Relaxed structures: InAuAs2

In InAuAs2, a fraction x of the Au atoms was replaced by Ag. Every composition used one cell of 16 atoms with 4 of these sites, and the atoms and the lattice relaxed.

InAuAs2 (P-1), relaxed in PBEsol (VASP):
{"group": "P-1", "cell": {"a": 3.694, "b": 4.241, "c": 6.05, "alpha": 73.71, "beta": 72.26, "gamma": 89.97}, "sites": [["As", "2i", 0.2296, 0.1755, 0.5405], ["Au", "1a", 0, 0, 0], ["In", "1e", 0.5, 0.5, 0]]}

InAuAs2 (P-1), relaxed in MS-B86bl (VASP):
{"group": "P-1", "cell": {"a": 3.692, "b": 4.316, "c": 6.06, "alpha": 73.89, "beta": 72.37, "gamma": 89.9}, "sites": [["As", "2i", 0.2283, 0.1701, 0.5425], ["Au", "1a", 0, 0, 0], ["In", "1e", 0.5, 0.5, 0]]}

In2AgAuAs4 (P-1), relaxed in PBEsol (VASP):
{"group": "P-1", "cell": {"a": 4.276, "b": 6.086, "c": 7.329, "alpha": 107.49, "beta": 90.05, "gamma": 107.09}, "sites": [["Ag", "1a", 0, 0, 0], ["As", "2i", 0.1737, 0.4592, 0.6152], ["As", "2i", 0.176, 0.4629, 0.1156], ["Au", "1b", 0, 0, 0.5], ["In", "2i", 0.4971, 0.9912, 0.2503]]}

In2AgAuAs4 (P-1), relaxed in r2SCAN (VASP):
{"group": "P-1", "cell": {"a": 4.493, "b": 6.105, "c": 7.275, "alpha": 107.32, "beta": 90.23, "gamma": 107.4}, "sites": [["Ag", "1a", 0, 0, 0], ["As", "2i", 0.1631, 0.4598, 0.6157], ["As", "2i", 0.1657, 0.4653, 0.1167], ["Au", "1b", 0, 0, 0.5], ["In", "2i", 0.4973, 0.9898, 0.2517]]}

In2AgAuAs4 (P-1), relaxed in MS-B86bl (VASP):
{"group": "P-1", "cell": {"a": 4.395, "b": 6.104, "c": 7.31, "alpha": 107.45, "beta": 90.18, "gamma": 107.01}, "sites": [["Ag", "1a", 0, 0, 0], ["As", "2i", 0.1663, 0.4572, 0.6153], ["As", "2i", 0.1705, 0.4629, 0.1157], ["Au", "1b", 0, 0, 0.5], ["In", "2i", 0.4991, 0.9913, 0.2515]]}

InAgAs2 (P-1), relaxed in PBEsol (VASP):
{"group": "P-1", "cell": {"a": 3.643, "b": 4.312, "c": 6.128, "alpha": 108.2, "beta": 107.29, "gamma": 90.13}, "sites": [["Ag", "1a", 0, 0, 0], ["As", "2i", 0.2323, 0.1738, 0.4631], ["In", "1e", 0.5, 0.5, 0]]}
